Computed properties of BaAlPO3F2 (P-62c)

This crystal was derived from BaAlBO3F2 (P-62c) by replacing B by P.

Structure relaxed by PBEsol in the program VASP. Relaxed separately: the machine-learned potential SevenNet-l3i5.

Computing times, on virtual CPUs of a shared server
Method | k-points | One run
PBEsol (VASP) | 6×6×3 | not given
TPSS (Quantum ESPRESSO) | 6×6×3 | 5.2 min on 12 CPUs
SevenNet-l3i5 | n/a | 2.3 s on 1 CPU
One run is the wall time to compute the 16-atom cell from scratch, at fixed geometry with those k-points, plus any analysis of its bands, orbitals and charges, which differs between methods.

A machine-learned potential finds that this structure, once disturbed, distorts and gains at least 448 meV per atom. The formation energy's elemental references include orthorhombic P. In PBEsol, the valence edge lies off the points of symmetry and was only roughly located, which at times puts the hole mass 10% or more off.

The crystal is hexagonal (P-62c). Its primitive cell in POSCAR format:
BaAlPO3F2
1.0
-2.6531 4.5953 0
-2.6531 -4.5953 0
0 0 9.3159
P O F Al Ba
2 6 4 2 2
Direct
0.6667 0.3333 0.75
0.3333 0.6667 0.25
0.0096 0.677 0.25
0.9904 0.6674 0.75
0.6674 0.9904 0.25
0.677 0.0096 0.75
0.3326 0.323 0.75
0.323 0.3326 0.25
0.3333 0.6667 0.5539
0.6667 0.3333 0.4461
0.6667 0.3333 0.0539
0.3333 0.6667 0.9461
0.3333 0.6667 0.75
0.6667 0.3333 0.25
0 0 0.5
0 0 0

Al has 2 F at 1.83 and 3 O at 1.82 Å; P has 3 O at 1.75 Å.

Property | PBEsol | SevenNet-l3i5
Band gap (eV) | 0.48 | n/a
Formation energy (eV/atom) | −2.521 | −2.547
Volume per atom (Å³) | 14.20 | 14.64
Harmonic-mean hole mass (m_e) | 3.24 | n/a

In PBEsol the gap is nearly direct; the valence edge is mainly O p and P s; the conduction edge is mainly P p and O p.

At 0 K, SevenNet-l3i5 finds it unstable, with imaginary vibration at the zone centre (down to 526i cm⁻¹).